Relaxed structures: PtGe2

In PtGe2, one Ge atom in 16 was replaced by As or Bi. All runs used one cell of 24 atoms, in which the atoms and the lattice relaxed.

As substituting for Ge in PtGe2 (Pnnm), 1 in 16, relaxed in PBEsol (VASP):
24
Lattice="-5.7256 -0.0048 -5.8846 5.7256 0.0048 -5.8846 5.7205 -6.2172 0" pbc="T T T"
Pt 2.847 -3.116 -10.308
Ge 4.773 -3.92 -8.869
Ge 0.961 -2.314 -8.818
Pt -0.001 -0.01 -8.825
Ge 1.901 -5.418 -7.359
Ge 7.625 -5.418 -7.358
Pt 2.877 -3.108 -7.362
Ge -1.914 -0.814 -7.358
Ge 3.813 -0.792 -7.358
Pt 5.712 -6.212 -5.885
Pt 11.439 -6.208 -5.885
Ge -0.952 -3.908 -5.885
As 4.774 -3.888 -5.885
Ge 0.952 -2.295 -5.885
Ge 6.685 -2.268 -5.885
Ge 1.901 -5.418 -4.41
Ge 7.625 -5.418 -4.411
Pt 2.877 -3.108 -4.407
Ge -1.914 -0.814 -4.411
Ge 3.813 -0.792 -4.412
Ge 0.961 -2.314 -2.952
Ge 4.773 -3.92 -2.9
Pt -0.001 -0.01 -2.944
Pt 2.847 -3.116 -1.461

Bi substituting for Ge in PtGe2 (Pnnm), 1 in 16, relaxed in PBEsol (VASP):
24
Lattice="-5.7385 0.0348 -6.0453 5.7385 -0.0348 -6.0453 5.7761 -6.2707 0" pbc="T T T"
Pt 2.892 -3.15 -10.667
Ge 4.773 -3.984 -9.17
Ge 0.925 -2.315 -9.157
Pt -0.018 -0.01 -9.084
Pt 2.815 -3.105 -7.833
Ge 7.658 -5.513 -7.552
Ge 1.931 -5.438 -7.6
Ge -1.883 -0.794 -7.556
Ge 3.82 -0.812 -7.58
Pt 0.035 -6.196 -6.045
Ge -0.887 -3.881 -6.045
Bi 4.743 -3.902 -6.045
Ge 1.165 -2.403 -6.045
Ge 6.859 -2.169 -6.045
Pt 0.058 -0.151 -6.045
Ge 7.658 -5.513 -4.538
Ge 1.931 -5.438 -4.491
Ge -1.883 -0.794 -4.534
Ge 3.82 -0.812 -4.511
Pt 2.815 -3.105 -4.258
Pt -0.018 -0.01 -3.007
Ge 4.773 -3.984 -2.92
Ge 0.925 -2.315 -2.934
Pt 2.892 -3.15 -1.423
